Trigonal La3Te2S from first principles

The starting structure is a calculated one from the Open Quantum Materials Database.

How was it computed?
Our DFT code relaxed the cell in r2SCAN, with our DFT code's soft PAW datasets, plane waves to 500 eV, Gaussian smearing of 0.1 eV. A copy was also relaxed with the hybrid HSE06 (our DFT code) and PBEsol (our DFT code).

Computing times, on virtual CPUs of a shared AMD EPYC server
Method | k-points | One run
r2SCAN (our DFT code) | 10×10×3 | 50 s on 1 CPU
PBEsol (our DFT code) | 10×10×3 | 23 s on 1 CPU
SCAN+rVV10 (VASP) | 10×10×3 | not given
r2SCAN+SOC (our DFT code) | 10×10×3 | 94 s on 2 CPUs
HSE06 (our DFT code) | 8×8×3 | 37 s on 4 CPUs
HISS (our DFT code) | 8×8×3 | 51 s on 4 CPUs
One run is the wall time to compute the 6-atom cell from scratch, at fixed geometry with those k-points, plus any analysis of its bands, orbitals and charges, which differs between methods.

The formation energy's elemental references include the S8 molecule. The resistivity is only the part that phonons cause in a perfect, ordered crystal, by the Boltzmann equation with harmonic phonons and no thermal expansion. In tests, half of 74 compounds measured 1.1 to 2 times r2SCAN's value, or 1.2 to 2.1 times PBEsol's, in part from their defects. A quarter measured more, carbides often several times as much, and a few about a third less than was computed. The mean over directions is the inverse of the mean conductivity, and is near a polycrystal's value. HSE06 tends to make a metal's bands too wide and its moments too large, so a GGA is often nearer to measurement. The density of states is a broadened average over interpolated bands, and can be 20% or more from the value at the Fermi level itself.

Where are the atoms?
The crystal is trigonal, P-3m1 (No. 164), with a = 4.403 Å, c = 11.133 Å. Its sites are S 1b (0, 0, 1/2); Te 2d (2/3, 1/3, 0.1790); La 1a (0, 0, 0), 2d (1/3, 2/3, 0.3619).

What is known of its stability?
At 0 K, r2SCAN finds no imaginary vibration in a supercell of 192 atoms.

What does the calculation predict?
Property | r2SCAN | HSE06 | PBEsol
Formation energy (eV/atom) | −2.021 | −1.978 | −1.800
Volume per atom (Å³) | 31.15 | 30.62 | 29.70
Resistivity from phonons at 300 K (mean over directions), in μΩ cm | 45.9 | n/a | 34.5
Bulk modulus (GPa) | n/a | 66 | 69
Density of states at E_F (states/eV per atom) | 0.68 | 0.53 | 0.68
Shear modulus (GPa) | n/a | 28 | 30

It has no band gap in r2SCAN, and the states at the Fermi level are mainly La d. It has none in HSE06 or HISS either.